Monoclinic Ba4Au2SbP from first principles

This crystal was derived from Ba4Au2AsP (P2/m) by replacing As by Sb.

VASP relaxed the cell in PBEsol, with PBE PAW potentials (P, Sb, Ba_sv_GW, Au), a 520 eV cutoff, Gaussian smearing of 0.02 eV. That geometry also served for the hybrid HSE06 (PySCF).

Computing times, on virtual CPUs of a shared Intel Xeon server
Method | k-points | One run
PBEsol (VASP) | 3×5×3 | not given
r2SCAN (VASP) | 3×5×3 | not given
TASK (GPAW) | 3×5×3 | 4.3 min on 2 CPUs
PBE0-1/3 (VASP) | 2×3×2 | not given
HSE06 (PySCF) | 2×3×2 | not given
One run is the wall time to compute the 8-atom cell from scratch, at fixed geometry with those k-points, plus any analysis of its bands, orbitals and charges, which differs between methods.

The HSE06 k-mesh misses a band edge, which was reached by a step of 0.43 eV along the PBEsol bands. Spin-orbit coupling is left out of the properties listed below, though the crystal holds Sb. The formation energy's elemental references include orthorhombic P.

The crystal is monoclinic (P2/m). Its primitive cell in fractional coordinates:
a, b, c = 7.509, 4.905, 8.526 Å; α, β, γ = 90°, 112.24°, 90°
P 0.5 0 0.5
Sb 0.5 0.5 0
Ba 0.2585 0 0.7372
Ba 0.7415 0 0.2628
Ba 0.2605 0.5 0.2659
Ba 0.7395 0.5 0.7341
Au 0 0 0
Au 0 0.5 0.5

At 0 K, PBEsol finds a vibration that is very soft or unstable, though r2SCAN in the program VASP finds no imaginary vibration at the zone centre.

Band gap (eV): PBEsol gives 0.31, HSE06 gives 0.44
Formation energy (eV/atom): PBEsol gives −0.796
Volume per atom (Å³): PBEsol gives 36.34
Bulk modulus (GPa): PBEsol gives 21

In PBEsol the gap is nearly direct; the valence edge is mainly Sb p and Au s; the conduction edge is mainly Au p and Ba p. PBE0-1/3 typically makes a semiconductor's gap 1.1 eV too wide. The hybrid PBE0-1/3 in the program VASP disagrees on the band gap, giving 1.59 eV. TASK in the program GPAW disagrees on the band gap, giving 1.23 eV. Local-orbital LDA in the program SIESTA has no result, as its relaxation didn't settle in 14 steps.